In4HgSe3 (P2/c)

This crystal was built from In4HgTe3 (P2/c) by replacing Te by Se.

Method
The geometry is from r2SCAN (VASP, 450 eV cutoff) under symmetry constraints. Values from PBEsol (VASP) and the machine-learned potential PET-MAD-S 1.6 follow a separate relaxation.

Computing times, on virtual CPUs of a shared Intel Xeon server
Method | k-points | One run
r2SCAN (VASP) | 4×4×4 | 4 min on 12 CPUs
PBEsol (VASP) | 4×4×4 | 2.9 min on 8 CPUs
PET-MAD-S 1.6 | n/a | under 1 s on 1 CPU
One run is the wall time to compute the 16-atom cell from scratch, at fixed geometry with those k-points, plus any analysis of its bands, orbitals and charges, which differs between methods.

The density of states is a broadened average over interpolated bands, and can be 20% or more from the value at the Fermi level itself.

Structure
{"space_group": "P2/c (No. 13)", "abc_angstrom": [7.319, 8.434, 7.116], "angles": [90, 109.18, 90], "sites": [["In", "4g", 0.2535, 0.1252, 0.9959], ["In", "4g", 0.2474, 0.6217, 0.0008], ["Se", "2e", 0, 0.6273, 0.25], ["Se", "2f", 0.5, 0.3798, 0.25], ["Se", "2f", 0.5, 0.1364, 0.75], ["Hg", "2e", 0, 0.1318, 0.25]]}

Properties
Formation energy (eV/atom): r2SCAN gives −0.433, PBEsol gives −0.347, PET-MAD-S 1.6 gives −0.424
Volume per atom (Å³): r2SCAN gives 25.93, PBEsol gives 25.07, PET-MAD-S 1.6 gives 25.83
Bulk modulus (GPa): PET-MAD-S 1.6 gives 41
Density of states within 0.4 eV of E_F (states/eV per atom): r2SCAN gives 0.28, PBEsol gives 0.31

It has no band gap in r2SCAN.

Stability
At 0 K, PET-MAD-S 1.6 finds no imaginary vibration at the zone centre.